Relaxed structures: NbMoSe4

In NbMoSe4, a fraction x of the Mo atoms was replaced by W. Every composition used one cell of 12 atoms with 2 of these sites, and the atoms and the lattice relaxed.

NbMoSe4 (Cm), relaxed in r2SCAN+D3(BJ) (VASP):
{"group": "Cm", "cell": {"a": 5.862, "b": 3.385, "c": 12.888, "beta": 98.66}, "sites": [["Mo", "2a", 0.1665, 0.5, 0.0002], ["Nb", "2a", 0.1668, 0, 0.4993], ["Se", "2a", 0.2894, 0.5, 0.3673], ["Se", "2a", 0.2909, 0, 0.8726], ["Se", "2a", 0.3755, 0, 0.128], ["Se", "2a", 0.3771, 0.5, 0.6316]]}

NbMoSe4 (Cm), relaxed in rev-vdW-DF2 (VASP):
{"group": "Cm", "cell": {"a": 5.856, "b": 3.382, "c": 12.857, "beta": 98.69}, "sites": [["Mo", "2a", 0.3333, 0, 0.9999], ["Nb", "2a", 0.3334, 0.5, 0.5007], ["Se", "2a", 0.1222, 0, 0.3662], ["Se", "2a", 0.1236, 0.5, 0.8702], ["Se", "2a", 0.2097, 0.5, 0.1293], ["Se", "2a", 0.2114, 0, 0.6348]]}

Nb2MoWSe8 (Pm), relaxed in rev-vdW-DF2 (VASP):
{"group": "Pm", "cell": {"a": 5.855, "b": 3.381, "c": 12.905, "beta": 98.66}, "sites": [["Mo", "1a", 0.3323, 0, 0.9998], ["Nb", "1a", 0.8336, 0, 0.5007], ["Nb", "1b", 0.3331, 0.5, 0.5007], ["Se", "1a", 0.1224, 0, 0.3666], ["Se", "1a", 0.2113, 0, 0.6343], ["Se", "1a", 0.6239, 0, 0.8704], ["Se", "1a", 0.7097, 0, 0.1291], ["Se", "1b", 0.1234, 0.5, 0.8702], ["Se", "1b", 0.2094, 0.5, 0.1292], ["Se", "1b", 0.6224, 0.5, 0.3668], ["Se", "1b", 0.7113, 0.5, 0.6342], ["W", "1b", 0.8344, 0.5, 0.9999]]}

NbWSe4 (Cm), relaxed in r2SCAN+D3(BJ) (VASP):
{"group": "Cm", "cell": {"a": 5.855, "b": 3.381, "c": 12.957, "beta": 98.63}, "sites": [["Nb", "2a", 0.3332, 0.5, 0.5007], ["Se", "2a", 0.1231, 0, 0.369], ["Se", "2a", 0.1244, 0.5, 0.8722], ["Se", "2a", 0.2091, 0.5, 0.1273], ["Se", "2a", 0.2105, 0, 0.6321], ["W", "2a", 0.3334, 0, 0.9998]]}

NbWSe4 (Cm), relaxed in rev-vdW-DF2 (VASP):
{"group": "Cm", "cell": {"a": 5.852, "b": 3.379, "c": 12.943, "beta": 98.63}, "sites": [["Nb", "2a", 0.1666, 0, 0.4993], ["Se", "2a", 0.2888, 0.5, 0.366], ["Se", "2a", 0.2904, 0, 0.8708], ["Se", "2a", 0.3763, 0, 0.1297], ["Se", "2a", 0.3775, 0.5, 0.6329], ["W", "2a", 0.1667, 0.5, 0.0002]]}
